Relaxed structures: La10Sn4O3

One point defect at a time was put into La10Sn4O3: La vacancy (site 3 of 4); La interstitial. The perfect cell has 34 atoms. Its lattice was held, and the atoms relaxed.

La10Sn4O3 (I4/mmm), relaxed in r2SCAN:
{"group": "I4/mmm", "cell": {"a": 5.008, "c": 37.248}, "sites": [["La", "4c", 0, 0.5, 0], ["La", "4e", 0, 0, 0.0683], ["La", "4e", 0, 0, 0.2121], ["La", "8g", 0, 0.5, 0.1357], ["O", "2a", 0, 0, 0], ["O", "4e", 0, 0, 0.1392], ["Sn", "4e", 0, 0, 0.3009], ["Sn", "4e", 0, 0, 0.4318]]}

La10Sn4O3 (I4/mmm), relaxed in PBEsol:
{"group": "I4/mmm", "cell": {"a": 4.942, "c": 36.657}, "sites": [["La", "4c", 0, 0.5, 0], ["La", "4e", 0, 0, 0.0685], ["La", "4e", 0, 0, 0.2118], ["La", "8g", 0, 0.5, 0.1359], ["O", "2a", 0, 0, 0], ["O", "4e", 0, 0, 0.1392], ["Sn", "4e", 0, 0, 0.3009], ["Sn", "4e", 0, 0, 0.4321]]}

A neutral La vacancy (site 3 of 4) in La10Sn4O3 (I4/mmm), 34-atom cell, relaxed in r2SCAN:
33
Lattice="-5.008 5.008 0 -5.008 -5.008 0 2.504 2.504 18.6242" pbc="T T T"
O -5.008 0 0.063
La 0 0 2.458
Sn -2.504 -2.504 2.553
La -5.008 0 2.616
Sn -2.504 2.504 2.558
O 0 0 4.909
La -5.009 -2.531 5.215
La -7.539 -0.001 5.215
La -2.477 0.001 5.215
La -5.007 2.531 5.215
O -5.008 0 5.276
Sn -2.504 -2.504 7.385
Sn -2.504 2.504 7.384
La -5.008 0 7.949
La -2.504 -2.504 10.622
La -2.504 2.504 10.614
Sn -5.008 0 11.196
Sn 0 0 11.297
O -2.504 -2.504 13.425
O -2.504 2.504 13.403
La -2.509 0.006 13.527
La -5.002 2.499 13.527
La -0.006 2.509 13.527
La -2.499 5.002 13.527
La -2.504 -2.504 16.065
Sn -5.008 0 16.086
Sn 0 0 16.098
La -2.504 2.504 16.081
O -2.504 -2.504 18.562
La -2.508 0.015 18.599
La -4.993 2.5 18.599
La -0.015 2.508 18.599
La -2.5 4.993 18.599

A neutral La vacancy (site 3 of 4) in La10Sn4O3 (I4/mmm), 34-atom cell, relaxed in PBEsol:
33
Lattice="-4.9424 4.9424 0 -4.9424 -4.9424 0 2.4712 2.4712 18.3287" pbc="T T T"
O -4.942 0 0.045
La 0 0 2.437
Sn -2.471 -2.471 2.511
Sn -2.471 2.471 2.513
La -4.942 0 2.576
O 0 0 4.888
La -4.943 -2.498 5.107
La -7.44 -0.001 5.107
La -2.445 0.001 5.107
La -4.942 2.498 5.107
O -4.942 0 5.207
Sn -2.471 -2.471 7.28
Sn -2.471 2.471 7.283
La -4.942 0 7.806
La -2.471 -2.471 10.496
La -2.471 2.471 10.488
Sn -4.942 0 11.025
Sn 0 0 11.086
O -2.471 -2.471 13.183
O -2.471 2.471 13.197
La -2.473 0.003 13.309
La -4.939 2.469 13.309
La -0.003 2.473 13.309
La -2.469 4.939 13.309
La -2.471 -2.471 15.783
Sn -4.942 0 15.834
Sn 0 0 15.844
La -2.471 2.471 15.815
O -2.471 -2.471 18.261
La -2.475 0.01 18.312
La -4.933 2.468 18.312
La -0.01 2.475 18.312
La -2.468 4.933 18.312

A neutral La interstitial in La10Sn4O3 (I4/mmm), 34-atom cell, relaxed in r2SCAN:
{"group": "C222", "cell": {"a": 7.082, "b": 37.248, "c": 7.082}, "sites": [["La", "2d", 0, 0, 0.5], ["La", "4g", 0, 0.117, 0], ["La", "4g", 0, 0.2494, 0], ["La", "4g", 0, 0.3827, 0], ["La", "4h", 0, 0.1116, 0.5], ["La", "4h", 0, 0.251, 0.5], ["La", "4h", 0, 0.383, 0.5], ["La", "8l", 0.2236, 0.4606, 0.7765], ["La", "8l", 0.249, 0.3176, 0.7501], ["O", "4k", 0.25, 0.25, 0.7502], ["O", "8l", 0.2481, 0.1123, 0.7485], ["Sn", "8l", 0.2453, 0.4478, 0.2453], ["Sn", "8l", 0.249, 0.1822, 0.2507]]}

A neutral La interstitial in La10Sn4O3 (I4/mmm), 34-atom cell, relaxed in PBEsol:
{"group": "C222", "cell": {"a": 6.99, "b": 36.657, "c": 6.99}, "sites": [["La", "2d", 0, 0, 0.5], ["La", "4g", 0, 0.1168, 0], ["La", "4g", 0, 0.2495, 0], ["La", "4g", 0, 0.3831, 0], ["La", "4h", 0, 0.1122, 0.5], ["La", "4h", 0, 0.2508, 0.5], ["La", "4h", 0, 0.3832, 0.5], ["La", "8l", 0.2255, 0.4602, 0.7746], ["La", "8l", 0.2496, 0.3178, 0.7497], ["O", "4k", 0.25, 0.25, 0.7501], ["O", "8l", 0.2489, 0.1121, 0.7491], ["Sn", "8l", 0.2458, 0.4479, 0.2458], ["Sn", "8l", 0.2491, 0.1824, 0.2507]]}
